Relaxed structures: CaMg2Cu2

One point defect at a time was put into CaMg2Cu2: Ca-on-Mg antisite; Ca-on-Cu antisite; Cu interstitial. The perfect cell has 25 atoms. Its lattice was held, and the atoms relaxed.

CaMg2Cu2 (I4/mmm), relaxed in r2SCAN+D3(BJ):
{"group": "I4/mmm", "cell": {"a": 4.152, "c": 11.546}, "sites": [["Ca", "2a", 0, 0, 0], ["Cu", "4e", 0, 0, 0.398], ["Mg", "4d", 0, 0.5, 0.25]]}

A neutral Ca-on-Mg antisite in CaMg2Cu2 (I4/mmm), 25-atom cell, relaxed in r2SCAN:
{"group": "I-4", "cell": {"a": 9.374, "c": 11.629}, "sites": [["Ca", "2a", 0, 0, 0], ["Ca", "2c", 0, 0.5, 0.25], ["Ca", "8g", 0.0995, 0.2952, 0.5034], ["Cu", "4e", 0, 0, 0.3986], ["Cu", "8g", 0.0901, 0.3009, 0.8987], ["Cu", "8g", 0.1078, 0.2899, 0.1], ["Mg", "2d", 0, 0.5, 0.75], ["Mg", "8g", 0.1008, 0.8155, 0.2463], ["Mg", "8g", 0.1082, 0.7962, 0.7445]]}

A neutral Ca-on-Mg antisite in CaMg2Cu2 (I4/mmm), 25-atom cell, relaxed in PBEsol:
{"group": "I-4", "cell": {"a": 9.303, "c": 11.592}, "sites": [["Ca", "2a", 0, 0, 0], ["Ca", "2c", 0, 0.5, 0.25], ["Ca", "8g", 0.0994, 0.2957, 0.503], ["Cu", "4e", 0, 0, 0.3985], ["Cu", "8g", 0.0903, 0.3007, 0.8987], ["Cu", "8g", 0.108, 0.2901, 0.1002], ["Mg", "2d", 0, 0.5, 0.75], ["Mg", "8g", 0.1007, 0.8139, 0.2465], ["Mg", "8g", 0.1073, 0.7963, 0.7444]]}

A neutral Ca-on-Mg antisite in CaMg2Cu2 (I4/mmm), 25-atom cell, relaxed in r2SCAN+D3(BJ):
{"group": "I-4", "cell": {"a": 9.284, "c": 11.546}, "sites": [["Ca", "2a", 0, 0, 0], ["Ca", "2c", 0, 0.5, 0.25], ["Ca", "8g", 0.0993, 0.2954, 0.503], ["Cu", "4e", 0, 0, 0.3985], ["Cu", "8g", 0.0895, 0.3009, 0.8989], ["Cu", "8g", 0.1084, 0.2898, 0.1003], ["Mg", "2d", 0, 0.5, 0.75], ["Mg", "8g", 0.1006, 0.8155, 0.2461], ["Mg", "8g", 0.1082, 0.7958, 0.744]]}

A neutral Ca-on-Cu antisite in CaMg2Cu2 (I4/mmm), 25-atom cell, relaxed in r2SCAN:
{"group": "I4", "cell": {"a": 9.374, "c": 11.629}, "sites": [["Ca", "2a", 0, 0, 0.1933], ["Ca", "2a", 0, 0, 0.6307], ["Ca", "8c", 0.1066, 0.3269, 0.7025], ["Cu", "2a", 0, 0, 0.8494], ["Cu", "8c", 0.1108, 0.3056, 0.2967], ["Cu", "8c", 0.1181, 0.3103, 0.0942], ["Mg", "4b", 0, 0.5, 0.45], ["Mg", "8c", 0.0964, 0.795, 0.432], ["Mg", "8c", 0.1, 0.791, 0.9563]]}

A neutral Ca-on-Cu antisite in CaMg2Cu2 (I4/mmm), 25-atom cell, relaxed in PBEsol:
{"group": "I4", "cell": {"a": 9.303, "c": 11.592}, "sites": [["Ca", "2a", 0, 0, 0.1944], ["Ca", "2a", 0, 0, 0.6263], ["Ca", "8c", 0.1063, 0.3268, 0.7028], ["Cu", "2a", 0, 0, 0.8446], ["Cu", "8c", 0.111, 0.3069, 0.2973], ["Cu", "8c", 0.1184, 0.31, 0.0947], ["Mg", "4b", 0, 0.5, 0.4505], ["Mg", "8c", 0.0975, 0.7947, 0.4311], ["Mg", "8c", 0.0988, 0.7918, 0.9575]]}

A neutral Ca-on-Cu antisite in CaMg2Cu2 (I4/mmm), 25-atom cell, relaxed in r2SCAN+D3(BJ):
{"group": "I4", "cell": {"a": 9.284, "c": 11.546}, "sites": [["Ca", "2a", 0, 0, 0.1935], ["Ca", "2a", 0, 0, 0.6294], ["Ca", "8c", 0.1063, 0.3255, 0.7027], ["Cu", "2a", 0, 0, 0.8475], ["Cu", "8c", 0.1109, 0.3061, 0.2969], ["Cu", "8c", 0.1183, 0.3103, 0.0942], ["Mg", "4b", 0, 0.5, 0.4501], ["Mg", "8c", 0.0965, 0.7951, 0.4318], ["Mg", "8c", 0.0997, 0.7912, 0.9567]]}

A neutral Cu interstitial in CaMg2Cu2 (I4/mmm), 25-atom cell, relaxed in r2SCAN:
{"group": "I4", "cell": {"a": 9.374, "c": 11.629}, "sites": [["Ca", "2a", 0, 0, 0.1482], ["Ca", "8c", 0.1028, 0.3066, 0.7037], ["Cu", "2a", 0, 0, 0.3683], ["Cu", "2a", 0, 0, 0.6047], ["Cu", "2a", 0, 0, 0.8057], ["Cu", "8c", 0.086, 0.2621, 0.3049], ["Cu", "8c", 0.0915, 0.2975, 0.0995], ["Mg", "4b", 0, 0.5, 0.4455], ["Mg", "8c", 0.1016, 0.7908, 0.4714], ["Mg", "8c", 0.1042, 0.7929, 0.9384]]}

A neutral Cu interstitial in CaMg2Cu2 (I4/mmm), 25-atom cell, relaxed in PBEsol:
{"group": "I4", "cell": {"a": 9.303, "c": 11.592}, "sites": [["Ca", "2a", 0, 0, 0.1463], ["Ca", "8c", 0.1035, 0.3063, 0.704], ["Cu", "2a", 0, 0, 0.3664], ["Cu", "2a", 0, 0, 0.6056], ["Cu", "2a", 0, 0, 0.8065], ["Cu", "8c", 0.0853, 0.2592, 0.3046], ["Cu", "8c", 0.0899, 0.2984, 0.0996], ["Mg", "4b", 0, 0.5, 0.4437], ["Mg", "8c", 0.1007, 0.7909, 0.4731], ["Mg", "8c", 0.1055, 0.7928, 0.9381]]}

A neutral Cu interstitial in CaMg2Cu2 (I4/mmm), 25-atom cell, relaxed in r2SCAN+D3(BJ):
{"group": "I4", "cell": {"a": 9.284, "c": 11.546}, "sites": [["Ca", "2a", 0, 0, 0.1464], ["Ca", "8c", 0.1024, 0.3065, 0.7041], ["Cu", "2a", 0, 0, 0.3663], ["Cu", "2a", 0, 0, 0.6058], ["Cu", "2a", 0, 0, 0.8068], ["Cu", "8c", 0.0861, 0.2617, 0.3048], ["Cu", "8c", 0.091, 0.2981, 0.0995], ["Mg", "4b", 0, 0.5, 0.4447], ["Mg", "8c", 0.101, 0.791, 0.4722], ["Mg", "8c", 0.105, 0.7925, 0.9383]]}
